Relaxed structures: Mg6Sb3As

Hydrostatic pressure was applied to Mg6Sb3As. The atoms and the lattice relaxed at each pressure.

Mg6Sb3As (R-3m), unstable to distortion according to a learned potential, relaxed in TPSS (VASP):
{"group": "R-3m", "cell": {"a": 9.11, "c": 11.657}, "sites": [["As", "3a", 0, 0, 0], ["Mg", "18h", 0.0164, 0.5082, 0.7557], ["Sb", "9e", 0, 0.5, 0]]}

Mg6Sb3As (R-3m), at 1 GPa, relaxed in r2SCAN (VASP):
{"group": "R-3m", "cell": {"a": 8.994, "c": 11.5}, "sites": [["As", "3a", 0, 0, 0], ["Mg", "18h", 0.0163, 0.5081, 0.7555], ["Sb", "9e", 0, 0.5, 0]]}

Mg6Sb3As (R-3m), at 1 GPa, relaxed in PBEsol (VASP):
{"group": "R-3m", "cell": {"a": 8.974, "c": 11.503}, "sites": [["As", "3a", 0, 0, 0], ["Mg", "18h", 0.0164, 0.5082, 0.7558], ["Sb", "9e", 0, 0.5, 0]]}

Mg6Sb3As (R-3m), at 1 GPa, relaxed in TPSS (VASP):
{"group": "R-3m", "cell": {"a": 9.035, "c": 11.584}, "sites": [["As", "3a", 0, 0, 0], ["Mg", "18h", 0.0167, 0.5083, 0.756], ["Sb", "9e", 0, 0.5, 0]]}

Mg6Sb3As (R-3m), at 2 GPa, relaxed in r2SCAN (VASP):
{"group": "R-3m", "cell": {"a": 8.932, "c": 11.439}, "sites": [["As", "3a", 0, 0, 0], ["Mg", "18h", 0.0165, 0.5082, 0.7557], ["Sb", "9e", 0, 0.5, 0]]}

Mg6Sb3As (R-3m), at 2 GPa, relaxed in PBEsol (VASP):
{"group": "R-3m", "cell": {"a": 8.908, "c": 11.439}, "sites": [["As", "3a", 0, 0, 0], ["Mg", "18h", 0.0167, 0.5083, 0.756], ["Sb", "9e", 0, 0.5, 0]]}

Mg6Sb3As (R-3m), at 2 GPa, relaxed in TPSS (VASP):
{"group": "R-3m", "cell": {"a": 8.967, "c": 11.519}, "sites": [["As", "3a", 0, 0, 0], ["Mg", "18h", 0.0169, 0.5085, 0.7562], ["Sb", "9e", 0, 0.5, 0]]}

Mg6Sb3As (R-3m), at 3 GPa, relaxed in r2SCAN (VASP):
{"group": "R-3m", "cell": {"a": 8.874, "c": 11.382}, "sites": [["As", "3a", 0, 0, 0], ["Mg", "18h", 0.0167, 0.5084, 0.7559], ["Sb", "9e", 0, 0.5, 0]]}

Mg6Sb3As (R-3m), at 3 GPa, relaxed in PBEsol (VASP):
{"group": "R-3m", "cell": {"a": 8.848, "c": 11.38}, "sites": [["As", "3a", 0, 0, 0], ["Mg", "18h", 0.0169, 0.5084, 0.7563], ["Sb", "9e", 0, 0.5, 0]]}

Mg6Sb3As (R-3m), at 3 GPa, relaxed in TPSS (VASP):
{"group": "R-3m", "cell": {"a": 8.905, "c": 11.459}, "sites": [["As", "3a", 0, 0, 0], ["Mg", "18h", 0.0172, 0.5086, 0.7565], ["Sb", "9e", 0, 0.5, 0]]}

Mg6Sb3As (R-3m), at 4 GPa, relaxed in r2SCAN (VASP):
{"group": "R-3m", "cell": {"a": 8.82, "c": 11.33}, "sites": [["As", "3a", 0, 0, 0], ["Mg", "18h", 0.0169, 0.5085, 0.7561], ["Sb", "9e", 0, 0.5, 0]]}

Mg6Sb3As (R-3m), at 4 GPa, relaxed in PBEsol (VASP):
{"group": "R-3m", "cell": {"a": 8.791, "c": 11.327}, "sites": [["As", "3a", 0, 0, 0], ["Mg", "18h", 0.0171, 0.5086, 0.7565], ["Sb", "9e", 0, 0.5, 0]]}

Mg6Sb3As (R-3m), at 4 GPa, relaxed in TPSS (VASP):
{"group": "R-3m", "cell": {"a": 8.847, "c": 11.404}, "sites": [["As", "3a", 0, 0, 0], ["Mg", "18h", 0.0174, 0.5087, 0.7568], ["Sb", "9e", 0, 0.5, 0]]}
